Relaxed structures: CaScGa

In CaScGa, every Sc atom was replaced by Ti, Zr or Hf. Each began in the structure of CaScGa, and the atoms and the lattice relaxed within its symmetry.

CaScGa (P4/nmm), relaxed in vdW-DF3-opt2 (Quantum ESPRESSO):
{"group": "P4/nmm", "origin": 2, "cell": {"a": 4.625, "c": 7.109}, "sites": [["Ca", "2c", 0.25, 0.25, 0.6407], ["Ga", "2c", 0.25, 0.25, 0.2176], ["Sc", "2a", 0.25, 0.75, 0]]}

CaScGa (P4/nmm), relaxed in HSE06 (our DFT code):
{"group": "P4/nmm", "origin": 2, "cell": {"a": 4.776, "c": 7.012}, "sites": [["Ca", "2c", 0.25, 0.25, 0.6397], ["Ga", "2c", 0.25, 0.25, 0.2058], ["Sc", "2a", 0.25, 0.75, 0]]}

CaScGa (P4/nmm), relaxed in HSE12s+SOC (our DFT code):
{"group": "P4/nmm", "origin": 2, "cell": {"a": 4.777, "c": 7.068}, "sites": [["Ca", "2c", 0.25, 0.25, 0.6405], ["Ga", "2c", 0.25, 0.25, 0.207], ["Sc", "2a", 0.25, 0.75, 0]]}

CaTiGa (P4/nmm), relaxed in vdW-DF3-opt2 (Quantum ESPRESSO):
{"group": "P4/nmm", "origin": 2, "cell": {"a": 4.361, "c": 7.063}, "sites": [["Ca", "2c", 0.25, 0.25, 0.6541], ["Ga", "2c", 0.25, 0.25, 0.2122], ["Ti", "2a", 0.25, 0.75, 0]]}

CaTiGa (P4/nmm), relaxed in WC (GPAW):
{"group": "P4/nmm", "origin": 2, "cell": {"a": 4.349, "c": 7.133}, "sites": [["Ca", "2c", 0.25, 0.25, 0.6553], ["Ga", "2c", 0.25, 0.25, 0.2119], ["Ti", "2a", 0.25, 0.75, 0]]}

CaTiGa (P4/nmm), relaxed in r2SCAN (our DFT code):
{"group": "P4/nmm", "origin": 2, "cell": {"a": 4.477, "c": 6.92}, "sites": [["Ca", "2c", 0.25, 0.25, 0.6548], ["Ga", "2c", 0.25, 0.25, 0.2014], ["Ti", "2a", 0.25, 0.75, 0]]}

CaTiGa (P4/nmm), relaxed in HSE06 (our DFT code):
{"group": "P4/nmm", "origin": 2, "cell": {"a": 4.489, "c": 6.961}, "sites": [["Ca", "2c", 0.25, 0.25, 0.6562], ["Ga", "2c", 0.25, 0.25, 0.1978], ["Ti", "2a", 0.25, 0.75, 0]]}

CaTiGa (P4/nmm), relaxed in HSE12s+SOC (our DFT code):
{"group": "P4/nmm", "origin": 2, "cell": {"a": 4.477, "c": 7.026}, "sites": [["Ca", "2c", 0.25, 0.25, 0.6567], ["Ga", "2c", 0.25, 0.25, 0.1987], ["Ti", "2a", 0.25, 0.75, 0]]}

CaZrGa (P4/nmm), relaxed in vdW-DF3-opt2 (Quantum ESPRESSO):
{"group": "P4/nmm", "origin": 2, "cell": {"a": 4.486, "c": 7.416}, "sites": [["Ca", "2c", 0.25, 0.25, 0.6456], ["Ga", "2c", 0.25, 0.25, 0.2295], ["Zr", "2a", 0.25, 0.75, 0]]}

CaZrGa (P4/nmm), relaxed in WC (GPAW):
{"group": "P4/nmm", "origin": 2, "cell": {"a": 4.455, "c": 7.506}, "sites": [["Ca", "2c", 0.25, 0.25, 0.6469], ["Ga", "2c", 0.25, 0.25, 0.2291], ["Zr", "2a", 0.25, 0.75, 0]]}

CaZrGa (P4/nmm), relaxed in r2SCAN (our DFT code):
{"group": "P4/nmm", "origin": 2, "cell": {"a": 4.567, "c": 7.393}, "sites": [["Ca", "2c", 0.25, 0.25, 0.6455], ["Ga", "2c", 0.25, 0.25, 0.2227], ["Zr", "2a", 0.25, 0.75, 0]]}

CaZrGa (P4/nmm), relaxed in HSE06 (our DFT code):
{"group": "P4/nmm", "origin": 2, "cell": {"a": 4.665, "c": 7.22}, "sites": [["Ca", "2c", 0.25, 0.25, 0.6459], ["Ga", "2c", 0.25, 0.25, 0.2125], ["Zr", "2a", 0.25, 0.75, 0]]}

CaZrGa (P4/nmm), relaxed in HSE12s+SOC (our DFT code):
{"group": "P4/nmm", "origin": 2, "cell": {"a": 4.667, "c": 7.262}, "sites": [["Ca", "2c", 0.25, 0.25, 0.6464], ["Ga", "2c", 0.25, 0.25, 0.2128], ["Zr", "2a", 0.25, 0.75, 0]]}

CaHfGa (P4/nmm), relaxed in vdW-DF3-opt2 (Quantum ESPRESSO):
{"group": "P4/nmm", "origin": 2, "cell": {"a": 4.448, "c": 7.4}, "sites": [["Ca", "2c", 0.25, 0.25, 0.648], ["Ga", "2c", 0.25, 0.25, 0.2285], ["Hf", "2a", 0.25, 0.75, 0]]}

CaHfGa (P4/nmm), relaxed in WC (GPAW):
{"group": "P4/nmm", "origin": 2, "cell": {"a": 4.433, "c": 7.494}, "sites": [["Ca", "2c", 0.25, 0.25, 0.6496], ["Ga", "2c", 0.25, 0.25, 0.2282], ["Hf", "2a", 0.25, 0.75, 0]]}

CaHfGa (P4/nmm), relaxed in r2SCAN (our DFT code):
{"group": "P4/nmm", "origin": 2, "cell": {"a": 4.542, "c": 7.311}, "sites": [["Ca", "2c", 0.25, 0.25, 0.6481], ["Ga", "2c", 0.25, 0.25, 0.2197], ["Hf", "2a", 0.25, 0.75, 0]]}

CaHfGa (P4/nmm), relaxed in HSE06 (our DFT code):
{"group": "P4/nmm", "origin": 2, "cell": {"a": 4.632, "c": 7.213}, "sites": [["Ca", "2c", 0.25, 0.25, 0.6479], ["Ga", "2c", 0.25, 0.25, 0.2123], ["Hf", "2a", 0.25, 0.75, 0]]}

CaHfGa (P4/nmm), relaxed in HSE12s+SOC (our DFT code):
{"group": "P4/nmm", "origin": 2, "cell": {"a": 4.626, "c": 7.27}, "sites": [["Ca", "2c", 0.25, 0.25, 0.6487], ["Ga", "2c", 0.25, 0.25, 0.2131], ["Hf", "2a", 0.25, 0.75, 0]]}

CaTiGa (P4/nmm), held on the lattice of CaScGa, relaxed in PBEsol (our DFT code):
{"group": "P4/nmm", "origin": 2, "cell": {"a": 4.625, "c": 7.103}, "sites": [["Ca", "2c", 0.25, 0.25, 0.6657], ["Ga", "2c", 0.25, 0.25, 0.1871], ["Ti", "2a", 0.25, 0.75, 0]]}

CaTiGa (P4/nmm), held on the lattice of CaScGa, relaxed in vdW-DF3-opt2 (Quantum ESPRESSO):
{"group": "P4/nmm", "origin": 2, "cell": {"a": 4.625, "c": 7.109}, "sites": [["Ca", "2c", 0.25, 0.25, 0.6636], ["Ga", "2c", 0.25, 0.25, 0.1907], ["Ti", "2a", 0.25, 0.75, 0]]}

CaTiGa (P4/nmm), held on the lattice of CaScGa, relaxed in WC (GPAW):
{"group": "P4/nmm", "origin": 2, "cell": {"a": 4.606, "c": 7.198}, "sites": [["Ca", "2c", 0.25, 0.25, 0.6668], ["Ga", "2c", 0.25, 0.25, 0.1893], ["Ti", "2a", 0.25, 0.75, 0]]}

CaTiGa (P4/nmm), held on the lattice of CaScGa, relaxed in r2SCAN (our DFT code):
{"group": "P4/nmm", "origin": 2, "cell": {"a": 4.759, "c": 6.962}, "sites": [["Ca", "2c", 0.25, 0.25, 0.6621], ["Ga", "2c", 0.25, 0.25, 0.1808], ["Ti", "2a", 0.25, 0.75, 0]]}

CaTiGa (P4/nmm), held on the lattice of CaScGa, relaxed in HSE06 (our DFT code):
{"group": "P4/nmm", "origin": 2, "cell": {"a": 4.776, "c": 7.012}, "sites": [["Ca", "2c", 0.25, 0.25, 0.6639], ["Ga", "2c", 0.25, 0.25, 0.1767], ["Ti", "2a", 0.25, 0.75, 0]]}

CaTiGa (P4/nmm), held on the lattice of CaScGa, relaxed in HSE12s+SOC (our DFT code):
{"group": "P4/nmm", "origin": 2, "cell": {"a": 4.777, "c": 7.068}, "sites": [["Ca", "2c", 0.25, 0.25, 0.6651], ["Ga", "2c", 0.25, 0.25, 0.1768], ["Ti", "2a", 0.25, 0.75, 0]]}
